Relaxed structures: Ti2NiSi2

In Ti2NiSi2, a fraction x of the Ti atoms was replaced by Hf. Every composition used one cell of 10 atoms with 4 of these sites, and the atoms and the lattice relaxed.

Ti2NiSi2 (P4/mbm), relaxed in MS-B86bl (VASP):
{"group": "P4/mbm", "cell": {"a": 5.976, "c": 3.88}, "sites": [["Ni", "2b", 0, 0, 0.5], ["Si", "4h", 0.1384, 0.3616, 0.5], ["Ti", "4g", 0.1678, 0.6678, 0]]}

Ti2NiSi2 (P4/mbm), relaxed in HISS (our DFT code):
{"group": "P4/mbm", "cell": {"a": 5.92, "c": 3.828}, "sites": [["Ni", "2b", 0, 0, 0.5], ["Si", "4h", 0.1382, 0.3618, 0.5], ["Ti", "4g", 0.1681, 0.6681, 0]]}

HfTi3Ni2Si4 (Amm2), relaxed in PBEsol (our DFT code):
{"group": "Amm2", "cell": {"a": 3.902, "b": 8.373, "c": 8.576}, "sites": [["Hf", "2a", 0, 0, 0.6696], ["Ni", "4e", 0.5, 0.2465, 0.7476], ["Si", "2b", 0.5, 0, 0.1425], ["Si", "2b", 0.5, 0, 0.8726], ["Si", "4e", 0.5, 0.1417, 0.4924], ["Ti", "2a", 0, 0, 0.3296], ["Ti", "4d", 0, 0.1662, 0.0028]]}

HfTi3Ni2Si4 (Amm2), relaxed in MS-B86bl (VASP):
{"group": "Amm2", "cell": {"a": 3.933, "b": 8.422, "c": 8.616}, "sites": [["Hf", "2a", 0, 0, 0.6701], ["Ni", "4e", 0.5, 0.2469, 0.7479], ["Si", "2b", 0.5, 0, 0.1417], ["Si", "2b", 0.5, 0, 0.8721], ["Si", "4e", 0.5, 0.1408, 0.4933], ["Ti", "2a", 0, 0, 0.329], ["Ti", "4d", 0, 0.1672, 0.0024]]}

HfTi3Ni2Si4 (Amm2), relaxed in HISS (our DFT code):
{"group": "Amm2", "cell": {"a": 3.899, "b": 8.347, "c": 8.557}, "sites": [["Hf", "2a", 0, 0, 0.6698], ["Ni", "4e", 0.5, 0.2471, 0.7481], ["Si", "2b", 0.5, 0, 0.1424], ["Si", "2b", 0.5, 0, 0.8737], ["Si", "4e", 0.5, 0.1411, 0.4919], ["Ti", "2a", 0, 0, 0.3284], ["Ti", "4d", 0, 0.1669, 0.0028]]}

HfTiNiSi2 (Pmc21), relaxed in PBEsol (our DFT code):
{"group": "Pmc2_1", "cell": {"a": 3.955, "b": 6.042, "c": 6.048}, "sites": [["Hf", "2a", 0, 0.0846, 0.1721], ["Ni", "2b", 0.5, 0.2426, 0.4954], ["Si", "2b", 0.5, 0.1289, 0.8618], ["Si", "2b", 0.5, 0.4024, 0.1378], ["Ti", "2a", 0, 0.4225, 0.8329]]}

HfTiNiSi2 (Pmc21), relaxed in MS-B86bl (VASP):
{"group": "Pmc2_1", "cell": {"a": 3.984, "b": 6.075, "c": 6.072}, "sites": [["Hf", "2a", 0, 0.0844, 0.8274], ["Ni", "2b", 0.5, 0.2418, 0.5035], ["Si", "2b", 0.5, 0.1276, 0.1372], ["Si", "2b", 0.5, 0.4009, 0.8627], ["Ti", "2a", 0, 0.422, 0.1692]]}

HfTiNiSi2 (Pmc21), relaxed in HISS (our DFT code):
{"group": "Pmc2_1", "cell": {"a": 3.955, "b": 6.037, "c": 6.042}, "sites": [["Hf", "2a", 0, 0.0847, 0.1725], ["Ni", "2b", 0.5, 0.2434, 0.4963], ["Si", "2b", 0.5, 0.1308, 0.8625], ["Si", "2b", 0.5, 0.4027, 0.137], ["Ti", "2a", 0, 0.4232, 0.8316]]}

HfTiNiSi2 (Pmc21), relaxed in HSE06 (our DFT code):
{"group": "Pmc2_1", "cell": {"a": 3.968, "b": 6.066, "c": 6.071}, "sites": [["Hf", "2a", 0, 0.0845, 0.1725], ["Ni", "2b", 0.5, 0.2433, 0.4961], ["Si", "2b", 0.5, 0.1304, 0.8624], ["Si", "2b", 0.5, 0.4024, 0.1371], ["Ti", "2a", 0, 0.4231, 0.8318]]}

Hf3TiNi2Si4 (Amm2), relaxed in PBEsol (our DFT code):
{"group": "Amm2", "cell": {"a": 4.006, "b": 8.728, "c": 8.513}, "sites": [["Hf", "2a", 0, 0, 0.832], ["Hf", "4d", 0, 0.1721, 0.4966], ["Ni", "4e", 0.5, 0.2461, 0.7522], ["Si", "2b", 0.5, 0, 0.3522], ["Si", "2b", 0.5, 0, 0.6321], ["Si", "4e", 0.5, 0.1332, 0.0082], ["Ti", "2a", 0, 0, 0.1696]]}

Hf3TiNi2Si4 (Amm2), relaxed in MS-B86bl (VASP):
{"group": "Amm2", "cell": {"a": 4.034, "b": 8.753, "c": 8.551}, "sites": [["Hf", "2a", 0, 0, 0.8316], ["Hf", "4d", 0, 0.1722, 0.4969], ["Ni", "4e", 0.5, 0.2466, 0.752], ["Si", "2b", 0.5, 0, 0.3535], ["Si", "2b", 0.5, 0, 0.6321], ["Si", "4e", 0.5, 0.1332, 0.0072], ["Ti", "2a", 0, 0, 0.1704]]}

Hf3TiNi2Si4 (Amm2), relaxed in HISS (our DFT code):
{"group": "Amm2", "cell": {"a": 4.012, "b": 8.738, "c": 8.512}, "sites": [["Hf", "2a", 0, 0, 0.8318], ["Hf", "4d", 0, 0.1726, 0.4966], ["Ni", "4e", 0.5, 0.2462, 0.7518], ["Si", "2b", 0.5, 0, 0.3523], ["Si", "2b", 0.5, 0, 0.6309], ["Si", "4e", 0.5, 0.1323, 0.0089], ["Ti", "2a", 0, 0, 0.1705]]}

Hf2NiSi2 (P4/mbm), relaxed in PBEsol (our DFT code):
{"group": "P4/mbm", "cell": {"a": 6.148, "c": 4.053}, "sites": [["Hf", "4g", 0.1715, 0.6715, 0], ["Ni", "2b", 0, 0, 0.5], ["Si", "4h", 0.1354, 0.3646, 0.5]]}

Hf2NiSi2 (P4/mbm), relaxed in MS-B86bl (VASP):
{"group": "P4/mbm", "cell": {"a": 6.166, "c": 4.077}, "sites": [["Hf", "4g", 0.1716, 0.6716, 0], ["Ni", "2b", 0, 0, 0.5], ["Si", "4h", 0.1353, 0.3647, 0.5]]}

Hf2NiSi2 (P4/mbm), relaxed in HISS (our DFT code):
{"group": "P4/mbm", "cell": {"a": 6.161, "c": 4.062}, "sites": [["Hf", "4g", 0.172, 0.672, 0], ["Ni", "2b", 0, 0, 0.5], ["Si", "4h", 0.1344, 0.3656, 0.5]]}

Hf2NiSi2 (P4/mbm), relaxed in HSE06 (our DFT code):
{"group": "P4/mbm", "cell": {"a": 6.189, "c": 4.071}, "sites": [["Hf", "4g", 0.172, 0.672, 0], ["Ni", "2b", 0, 0, 0.5], ["Si", "4h", 0.1345, 0.3655, 0.5]]}
